Computed properties of Rb2ThAg2Se4 (C2/m)

The starting structure is a calculated one from the Alexandria database (agm004559347).

We optimised the atoms and lattice with plane-wave r2SCAN in our DFT code, keeping the symmetry. For comparison we relaxed it with PBEsol (our DFT code) and the machine-learned potential SevenNet-l3i5.

Computing times, on virtual CPUs of a shared AMD EPYC server
Method | k-points | One run
r2SCAN (our DFT code) | 6×6×3 | 1.7 min on 1 CPU
r2SCAN (VASP) | 6×6×3 | not given
PBEsol (our DFT code) | 6×6×3 | 66 s on 1 CPU
r2SCAN+D3(BJ) (our DFT code) | 6×6×3 | 69 s on 1 CPU
MS0 (VASP) | 6×6×3 | not given
HSE06 (our DFT code) | 3×3×2 | 85 s on 1 CPU
DSH (our DFT code) | 3×3×2 | 2.1 min on 1 CPU
HSE06 (VASP) | 3×3×2 | not given
SevenNet-l3i5 | n/a | under 1 s on 1 CPU
One run is the wall time to compute the 9-atom cell from scratch, at fixed geometry with those k-points, plus any analysis of its bands, orbitals and charges, which differs between methods. One run of DSH (our DFT code) leaves out the run for its permittivity. Semilocal runs correct the energies, forces and stresses of HSE06 (our DFT code) and HSE06 (VASP) for a coarse k-mesh, and a single run's time leaves them out.

The crystal is monoclinic (C2/m). Its primitive cell in extended XYZ format, in Å:
9
Lattice="0 -4.3409 0 -7.8598 2.1704 0.0182 2.7625 0 -7.7476" pbc="T T T"
Se -2.569 -2.17 -6.252
Se -2.528 0 -1.478
Se 1.902 -2.17 -5.929
Se -7 0 -1.8
Rb -4.532 -2.17 -3.312
Rb -0.565 0 -4.418
Ag -0.156 -2.17 -7.645
Ag -4.941 0 -0.085
Th 0 0 0

Th has 6 Se at 2.93 to 2.96 Å.

Property | Method and value
Formation energy (eV/atom) | r2SCAN gives −1.322, PBEsol gives −1.114, SevenNet-l3i5 gives −1.142
Bulk modulus (GPa) | PBEsol gives 33, SevenNet-l3i5 gives 25
Shear modulus (GPa) | PBEsol gives 17, SevenNet-l3i5 gives 12

At 0 K, PBEsol finds no imaginary vibration at the zone centre.